Relaxed structures: Mg2Zn3Te5

In Mg2Zn3Te5, one Te atom in 20 (site 4 of 5) was replaced by P, Cl or As. All runs used one cell of 40 atoms, in which the atoms and the lattice relaxed.

P substituting for Te (site 4 of 5) in Mg2Zn3Te5 (R3m), 1 in 20, relaxed in PBEsol:
{"group": "R3m", "cell": {"a": 8.678, "c": 54.172}, "sites": [["Mg", "3a", 0, 0, 0.468], ["Mg", "3a", 0, 0, 0.7378], ["Mg", "9b", 0.032, 0.516, 0.4673], ["Mg", "9b", 0.1682, 0.3364, 0.0657], ["P", "3a", 0, 0, 0.7832], ["Te", "3a", 0, 0, 0.0458], ["Te", "3a", 0, 0, 0.3157], ["Te", "3a", 0, 0, 0.52], ["Te", "3a", 0, 0, 0.9177], ["Te", "9b", 0.0003, 0.5001, 0.3151], ["Te", "9b", 0.0007, 0.5003, 0.9173], ["Te", "9b", 0.0013, 0.5006, 0.5196], ["Te", "9b", 0.0065, 0.5033, 0.7833], ["Te", "9b", 0.1708, 0.3415, 0.3796], ["Zn", "3a", 0, 0, 0.267], ["Zn", "3a", 0, 0, 0.8692], ["Zn", "3a", 0, 0, 0.9978], ["Zn", "9b", 0.0007, 0.5003, 0.2666], ["Zn", "9b", 0.0014, 0.5007, 0.8687], ["Zn", "9b", 0.1673, 0.3347, 0.3316]]}

Cl substituting for Te (site 4 of 5) in Mg2Zn3Te5 (R3m), 1 in 20, relaxed in PBEsol:
{"group": "R3m", "cell": {"a": 8.758, "c": 53.921}, "sites": [["Cl", "3a", 0, 0, 0.7843], ["Mg", "3a", 0, 0, 0.4697], ["Mg", "3a", 0, 0, 0.7338], ["Mg", "9b", 0.0005, 0.5002, 0.7311], ["Mg", "9b", 0.0045, 0.5022, 0.469], ["Te", "3a", 0, 0, 0.0453], ["Te", "3a", 0, 0, 0.3162], ["Te", "3a", 0, 0, 0.5209], ["Te", "3a", 0, 0, 0.9182], ["Te", "9b", 0.0008, 0.5004, 0.3153], ["Te", "9b", 0.0012, 0.5006, 0.9179], ["Te", "9b", 0.0018, 0.5009, 0.5202], ["Te", "9b", 0.1668, 0.3336, 0.1161], ["Te", "9b", 0.1691, 0.3383, 0.3798], ["Zn", "3a", 0, 0, 0.2669], ["Zn", "3a", 0, 0, 0.8698], ["Zn", "3a", 0, 0, 0.9963], ["Zn", "9b", 0.0005, 0.5003, 0.8692], ["Zn", "9b", 0.0012, 0.5006, 0.2662], ["Zn", "9b", 0.1676, 0.3352, 0.3304]]}

As substituting for Te (site 4 of 5) in Mg2Zn3Te5 (R3m), 1 in 20, relaxed in PBEsol:
{"group": "R3m", "cell": {"a": 8.683, "c": 54.376}, "sites": [["As", "3a", 0, 0, 0.7824], ["Mg", "3a", 0, 0, 0.4684], ["Mg", "3a", 0, 0, 0.7357], ["Mg", "9b", 0.0246, 0.5123, 0.4682], ["Mg", "9b", 0.1678, 0.3355, 0.0656], ["Te", "3a", 0, 0, 0.0457], ["Te", "3a", 0, 0, 0.3153], ["Te", "3a", 0, 0, 0.5201], ["Te", "3a", 0, 0, 0.9177], ["Te", "9b", 0.0001, 0.5001, 0.3151], ["Te", "9b", 0.0002, 0.5001, 0.9175], ["Te", "9b", 0.0007, 0.5004, 0.5201], ["Te", "9b", 0.005, 0.5025, 0.7831], ["Te", "9b", 0.1691, 0.3383, 0.3792], ["Zn", "3a", 0, 0, 0.2668], ["Zn", "3a", 0, 0, 0.8695], ["Zn", "3a", 0, 0, 0.9978], ["Zn", "9b", 0.0004, 0.5002, 0.2667], ["Zn", "9b", 0.0006, 0.5003, 0.869], ["Zn", "9b", 0.1669, 0.3338, 0.3313]]}
